Computed properties of MgMn3AuSn (R3m)

MgMn3AuSn was built from MgCu4Sn (F-43m) by replacing Cu by Mn, then replacing 25% of the Mn by Au in an ordered pattern.

Method
We optimised the atoms and lattice with plane-wave r2SCAN, keeping the symmetry. For comparison we relaxed it with the hybrid HSE06 and PBEsol.

Computing times, on virtual CPUs of a shared AMD EPYC server
Method | k-points | One run
r2SCAN | 10×10×10 | 91 s on 1 CPU
PBEsol | 10×10×10 | 60 s on 1 CPU
HSE06 | 8×8×8 | 85 s on 6 CPUs
PBEsol+DMFT (w2dynamics) | 10×10×10 | not given
One run is the wall time to compute the 6-atom cell from scratch, at fixed geometry with those k-points, plus any analysis of its bands, orbitals and charges, which differs between methods. DMFT's k-points and times are for primitive cells, which can have fewer atoms, and one run covers its bands and all the iterations of its loop.

A machine-learned potential finds that this structure, once disturbed, distorts and gains at least 8 meV per atom. The properties listed below are for a state without spin. A further run found that under PBEsol a magnetic state lies lower, so the missing moment comes from the set-up and isn't that functional's prediction. Bulk MgMn3AuSn was computed without spin, since parallel spins gain little or nothing in it. At its relaxed geometry under PBEsol, an antiparallel start keeps its moments and ends about 30 meV per magnetic atom lower, so the moment, gap and stability given are not the ground state's. The formation energy's elemental references include antiferromagnetic fcc Mn. HSE06 tends to make a metal's bands too wide and its moments too large, so a GGA is often nearer to measurement. The density of states is a broadened average over interpolated bands, and can be 20% or more from the value at the Fermi level itself. A review of the runs doubts the formation energy from r2SCAN, as a missing or small moment may come from starting with too little spin, or none.

Structure
The crystal is trigonal (R3m). Its primitive cell in fractional coordinates:
a, b, c = 4.752, 5.333, 4.752 Å; α, β, γ = 63.54°, 60°, 63.54°
Mg 0.9964 0.0108 0.9964
Au 0.3654 0.9038 0.3654
Mn 0.3734 0.3901 0.863
Mn 0.3734 0.3901 0.3734
Mn 0.863 0.3901 0.3734
Sn 0.7783 0.665 0.7783

Stability
At 0 K, r2SCAN finds no imaginary vibration at the zone centre, though PBEsol finds it unstable, with imaginary vibration at the zone centre (down to 30i cm⁻¹). In r2SCAN it is unstable against its elements, as long as it has no moment.

Properties
Property | Method and value
Formation energy (eV/atom) | r2SCAN gives 0.487, PBEsol gives 0.201
Volume per atom (Å³) | r2SCAN gives 14.91, HSE06 gives 14.95, PBEsol gives 14.70
Density of states within 0.4 eV of E_F (states/eV per atom) | r2SCAN gives 1.05, HSE06 gives 0.56, PBEsol gives 1.15

It has no band gap in r2SCAN, and the states at the Fermi level are mainly Mn d. It has none in HSE06 either. The machine-learned potential SevenNet-0 disagrees on the volume per atom, giving 17.80 Å³. Dynamical mean-field theory (PBEsol+DMFT in w2dynamics; U = 6 eV and J = 0.76 eV on Mn d) describes the paramagnet at 600 K. Such results depend on U and J. The paramagnet is a bad metal, in which d electrons of Mn scatter too strongly to form quasiparticles, so it has no mass enhancement. It has unscreened d moments of up to 2.1 μB.